Relaxed structures: Sr3PtGa3Ge2

One point defect at a time was put into Sr3PtGa3Ge2: Pt-on-Ga antisite; Ge vacancy; Sr vacancy. The perfect cell has 27 atoms. Its lattice was held, and the atoms relaxed.

Sr3PtGa3Ge2 (P31m), relaxed in r2SCAN:
{"group": "P31m", "cell": {"a": 7.25, "c": 4.51}, "sites": [["Ga", "3c", 0, 0.7752, 0.5], ["Ge", "2b", "1/3", "2/3", 0.5], ["Pt", "1a", 0, 0, 0.9999], ["Sr", "3c", 0, 0.4219, 0]]}

Sr3PtGa3Ge2 (started in P31m), relaxed in PBEsol:
{"group": "P-62m", "cell": {"a": 7.171, "c": 4.469}, "sites": [["Ga", "3g", 0, 0.2267, 0.5], ["Ge", "2d", "1/3", "2/3", 0.5], ["Pt", "1a", 0, 0, 0], ["Sr", "3f", 0, 0.5779, 0]]}

Sr3PtGa3Ge2 (P31m), relaxed in r2SCAN+rVV10:
{"group": "P31m", "cell": {"a": 7.208, "c": 4.489}, "sites": [["Ga", "3c", 0, 0.7746, 0.5], ["Ge", "2b", "1/3", "2/3", 0.5001], ["Pt", "1a", 0, 0, 0.0001], ["Sr", "3c", 0, 0.4225, 0.9999]]}

A neutral Pt-on-Ga antisite in Sr3PtGa3Ge2 (P31m), 27-atom cell, relaxed in r2SCAN:
27
Lattice="7.25 0 4.5096 -3.625 6.2787 4.5096 -3.625 -6.2787 4.5096" pbc="T T T"
Pt 0.065 0 0.145
Ga 0.933 -1.454 2.283
Ga -1.487 0 2.346
Ga 0.933 1.454 2.283
Sr -1.484 -2.71 4.409
Sr -1.484 2.71 4.409
Pt 0.046 0 4.506
Sr 3.089 0 4.579
Ga -1.562 0 6.631
Ge -3.445 -2.086 6.725
Ga 0.84 -1.467 6.729
Ga 0.84 1.467 6.729
Ge -3.445 2.086 6.725
Ge 0.023 -4.285 6.756
Ge 3.556 -2.125 6.796
Ge 3.556 2.125 6.796
Ge 0.023 4.285 6.756
Sr -4.213 0 8.905
Pt 0.149 0 8.887
Sr -1.501 -2.588 9.025
Sr 3.079 0 9.042
Sr -1.501 2.588 9.025
Sr 2.067 -3.614 9.11
Sr 2.067 3.614 9.11
Ga 0.39 -1.337 11.305
Pt -1.925 0 11.321
Ga 0.39 1.337 11.305

A neutral Pt-on-Ga antisite in Sr3PtGa3Ge2 (P31m), 27-atom cell, relaxed in PBEsol:
27
Lattice="7.1712 0 4.4691 -3.5856 6.2104 4.4691 -3.5856 -6.2104 4.4691" pbc="T T T"
Pt 0.063 0 0.132
Ga 0.883 -1.418 2.268
Ga -1.579 0 2.316
Ga 0.883 1.418 2.268
Sr -1.485 -2.67 4.424
Sr -1.485 2.67 4.424
Pt 0.023 0 4.464
Sr 3.047 0 4.51
Ga -1.582 0 6.601
Ge 0.054 -4.238 6.694
Ge -3.493 -2.071 6.684
Ge 3.557 -2.076 6.725
Ga 0.835 -1.445 6.667
Ga 0.835 1.445 6.667
Ge -3.493 2.071 6.684
Ge 3.557 2.076 6.725
Ge 0.054 4.238 6.694
Pt 0.119 0 8.816
Sr -1.484 -2.575 8.932
Sr -4.152 0 8.858
Sr -1.484 2.575 8.932
Sr 2.058 -3.593 8.989
Sr 3.037 0 8.964
Sr 2.058 3.593 8.989
Ga 0.497 -1.355 11.188
Pt -1.823 0 11.197
Ga 0.497 1.355 11.188

A neutral Pt-on-Ga antisite in Sr3PtGa3Ge2 (P31m), 27-atom cell, relaxed in r2SCAN+rVV10:
27
Lattice="7.2082 0 4.4888 -3.6041 6.2425 4.4888 -3.6041 -6.2425 4.4888" pbc="T T T"
Pt 0.068 0 0.141
Ga 0.902 -1.433 2.278
Ga -1.542 0 2.333
Ga 0.902 1.433 2.278
Sr -1.488 -2.694 4.417
Sr -1.488 2.694 4.417
Pt 0.032 0 4.481
Sr 3.068 0 4.54
Ga -1.566 0 6.613
Ge 0.038 -4.255 6.727
Ge -3.47 -2.078 6.706
Ga 0.836 -1.455 6.694
Ga 0.836 1.455 6.694
Ge -3.47 2.078 6.706
Ge 0.038 4.255 6.727
Ge 3.559 -2.094 6.758
Ge 3.559 2.094 6.758
Pt 0.134 0 8.847
Sr -4.177 0 8.885
Sr 2.063 -3.6 9.046
Sr -1.492 -2.585 8.979
Sr 3.056 0 9.005
Sr -1.492 2.585 8.979
Sr 2.063 3.6 9.046
Ga 0.45 -1.345 11.245
Pt -1.867 0 11.249
Ga 0.45 1.345 11.245

A neutral Ge vacancy in Sr3PtGa3Ge2 (P31m), 27-atom cell, relaxed in r2SCAN:
{"group": "R3", "cell": {"a": 12.557, "c": 13.529}, "sites": [["Ga", "9b", 0.0575, 0.5932, 0.8319], ["Ga", "9b", 0.068, 0.8196, 0.8372], ["Ga", "9b", 0.0793, 0.8264, 0.498], ["Ge", "3a", 0, 0, 0.4907], ["Ge", "3a", 0, 0, 0.8437], ["Ge", "9b", 0.0073, 0.3504, 0.1665], ["Pt", "9b", 0.0022, 0.6677, 0.6661], ["Sr", "9b", 0.1896, 0.0536, 0.6681], ["Sr", "9b", 0.1896, 0.4717, 0.6783], ["Sr", "9b", 0.191, 0.4735, 0.9868]]}

A neutral Ge vacancy in Sr3PtGa3Ge2 (P31m), 27-atom cell, relaxed in PBEsol:
{"group": "R3", "cell": {"a": 12.421, "c": 13.407}, "sites": [["Ga", "9b", 0.0589, 0.5899, 0.832], ["Ga", "9b", 0.0692, 0.8197, 0.8366], ["Ga", "9b", 0.0787, 0.8258, 0.4982], ["Ge", "3a", 0, 0, 0.4917], ["Ge", "3a", 0, 0, 0.843], ["Ge", "9b", 0.007, 0.3485, 0.1666], ["Pt", "9b", 0.0014, 0.6677, 0.6663], ["Sr", "9b", 0.1892, 0.0524, 0.6684], ["Sr", "9b", 0.1906, 0.4725, 0.6776], ["Sr", "9b", 0.1918, 0.4744, 0.9873]]}

A neutral Ge vacancy in Sr3PtGa3Ge2 (P31m), 27-atom cell, relaxed in r2SCAN+rVV10:
{"group": "R3", "cell": {"a": 12.485, "c": 13.466}, "sites": [["Ga", "9b", 0.058, 0.5923, 0.8318], ["Ga", "9b", 0.0687, 0.8199, 0.8369], ["Ga", "9b", 0.079, 0.826, 0.4983], ["Ge", "3a", 0, 0, 0.4908], ["Ge", "3a", 0, 0, 0.8436], ["Ge", "9b", 0.007, 0.35, 0.1665], ["Pt", "9b", 0.0023, 0.668, 0.6661], ["Sr", "9b", 0.1891, 0.0528, 0.6682], ["Sr", "9b", 0.1899, 0.4725, 0.6785], ["Sr", "9b", 0.1912, 0.4742, 0.9867]]}

A neutral Sr vacancy in Sr3PtGa3Ge2 (P31m), 27-atom cell, relaxed in r2SCAN:
26
Lattice="7.25 0 4.5096 -3.625 6.2787 4.5096 -3.625 -6.2787 4.5096" pbc="T T T"
Ga 0.913 -1.473 2.243
Ga 0.913 1.473 2.243
Ga -1.412 0 2.321
Sr -1.476 -2.7 4.535
Pt 0.216 0 4.451
Sr -1.476 2.7 4.535
Sr 3.126 0 4.602
Ga 0.71 -1.342 6.736
Ga 0.71 1.342 6.736
Ge -0.054 -4.281 6.769
Ge 3.761 -2.145 6.761
Ge -3.665 -2.016 6.755
Ge -3.665 2.016 6.755
Ge 3.761 2.145 6.761
Ge -0.054 4.281 6.769
Ga -2.236 0 7.394
Sr 3.017 0 8.938
Sr 2.196 -3.717 8.959
Sr -1.532 -2.746 9.036
Pt -0.161 0 8.987
Sr -1.532 2.746 9.036
Sr 2.196 3.717 8.959
Pt -6.856 0 9.156
Ga -2.308 0 10.473
Ga 0.924 -1.344 11.365
Ga 0.924 1.344 11.365

A neutral Sr vacancy in Sr3PtGa3Ge2 (P31m), 27-atom cell, relaxed in PBEsol (doubtful: this method may have relaxed the cell to another structure than the given one):
26
Lattice="7.1712 0 4.4691 -3.5856 6.2104 4.4691 -3.5856 -6.2104 4.4691" pbc="T T T"
Ga 0.864 -1.421 2.263
Ga 0.864 1.421 2.263
Ga -1.531 0 2.374
Sr -1.497 -2.727 4.496
Pt 0.031 0 4.517
Sr -1.497 2.727 4.496
Sr 3.007 0 4.551
Ge -0.034 -4.235 6.705
Ge 3.65 -2.123 6.701
Ge -3.613 -1.976 6.721
Ga 0.754 -1.389 6.717
Ga 0.754 1.389 6.717
Ge -3.613 1.976 6.721
Ge 3.65 2.123 6.701
Ge -0.034 4.235 6.705
Ga -1.805 0 6.868
Sr 2.148 -3.704 8.913
Sr -1.53 -2.668 8.921
Pt -0.065 0 8.936
Sr 3.024 0 8.881
Sr -1.53 2.668 8.921
Sr 2.148 3.704 8.913
Pt -6.785 0 9.054
Ga -2.131 0 10.501
Ga 0.871 -1.334 11.223
Ga 0.871 1.334 11.223

A neutral Sr vacancy in Sr3PtGa3Ge2 (P31m), 27-atom cell, relaxed in r2SCAN+rVV10:
26
Lattice="7.2082 0 4.4888 -3.6041 6.2425 4.4888 -3.6041 -6.2425 4.4888" pbc="T T T"
Ga 0.902 -1.465 2.237
Ga 0.902 1.465 2.237
Ga -1.42 0 2.314
Pt 0.2 0 4.441
Sr -1.472 -2.69 4.515
Sr -1.472 2.69 4.515
Sr 3.104 0 4.579
Ge -0.054 -4.256 6.736
Ge 3.733 -2.131 6.73
Ge -3.643 -2.005 6.727
Ga 0.712 -1.343 6.714
Ga 0.712 1.343 6.714
Ge -3.643 2.005 6.727
Ge 3.733 2.131 6.73
Ge -0.054 4.256 6.736
Ga -2.184 0 7.326
Sr 2.178 -3.695 8.918
Sr 3.014 0 8.9
Sr 2.178 3.695 8.918
Sr -1.528 -2.732 8.994
Pt -0.141 0 8.957
Sr -1.528 2.732 8.994
Pt -6.816 0 9.107
Ga -2.279 0 10.437
Ga 0.912 -1.339 11.298
Ga 0.912 1.339 11.298
